Relaxed structures: VRe2TaO8

One point defect at a time was put into VRe2TaO8: Re vacancy; V-on-Re antisite. The perfect cell has 24 atoms. Its lattice was held, and the atoms relaxed.

VRe2TaO8 (Cmmm), spin-polarized, relaxed in PBE (VASP):
{"group": "Cmmm", "cell": {"a": 6.805, "b": 6.886, "c": 5.67}, "sites": [["O", "4i", 0, 0.2247, 0], ["O", "4j", 0, 0.1951, 0.5], ["O", "8o", 0.2056, 0.5, 0.248], ["Re", "4k", 0, 0, 0.2183], ["Ta", "2c", 0, 0.5, 0.5], ["V", "2b", 0, 0.5, 0]]}

A neutral Re vacancy in VRe2TaO8 (Cmmm), 24-atom cell, spin-polarized, relaxed in PBE (VASP):
23
Lattice="6.8051 0 0 0 -6.8858 0 -3.4026 -3.4429 -5.6698" pbc="T T T"
O 0 -8.433 -5.667
O 0 -5.338 -5.667
V 0 -3.443 -5.609
Re 0 -6.886 -4.459
O -2.002 -6.886 -4.296
O 2.002 -6.886 -4.296
O -1.27 -3.443 -4.286
O 1.27 -3.443 -4.286
O 0 -8.193 -2.857
O 0 -5.579 -2.857
Ta 0 -3.443 -2.876
Ta 3.403 -6.886 -2.842
O 3.403 -4.917 -2.594
O 3.403 -1.969 -2.594
O 1.996 -6.886 -1.363
O 4.809 -6.886 -1.363
O 1.409 -3.443 -1.394
O 5.396 -3.443 -1.394
Re 3.403 -3.443 -1.315
Re 0 -6.886 -1.218
O 0 -5.394 -0.177
O 0 -1.491 -0.177
V 0 -3.443 -0.02

A neutral V-on-Re antisite in VRe2TaO8 (Cmmm), 24-atom cell, spin-polarized, relaxed in PBE (VASP) (doubtful):
24
Lattice="6.8051 0 0 0 -6.8858 0 -3.4026 -3.4429 -5.6698" pbc="T T T"
V 3.403 -6.886 -5.659
V 0 -3.443 -5.662
O 3.403 -8.825 -5.631
O 3.403 -4.946 -5.631
Re 0 -6.886 -4.447
V 3.403 -3.443 -4.445
O -1.999 -6.886 -4.272
O 1.999 -6.886 -4.272
O -1.409 -3.443 -4.254
O 1.409 -3.443 -4.254
O 0 -8.238 -2.859
O 0 -5.534 -2.859
Ta 0 -3.443 -2.874
Ta 3.403 -6.886 -2.828
O 3.403 -4.799 -2.796
O 3.403 -2.087 -2.796
O 1.994 -6.886 -1.418
O 4.811 -6.886 -1.418
O 1.382 -3.443 -1.393
O 5.423 -3.443 -1.393
Re 3.403 -3.443 -1.274
Re 0 -6.886 -1.248
O 3.403 -4.988 -0.01
O 3.403 -1.898 -0.01
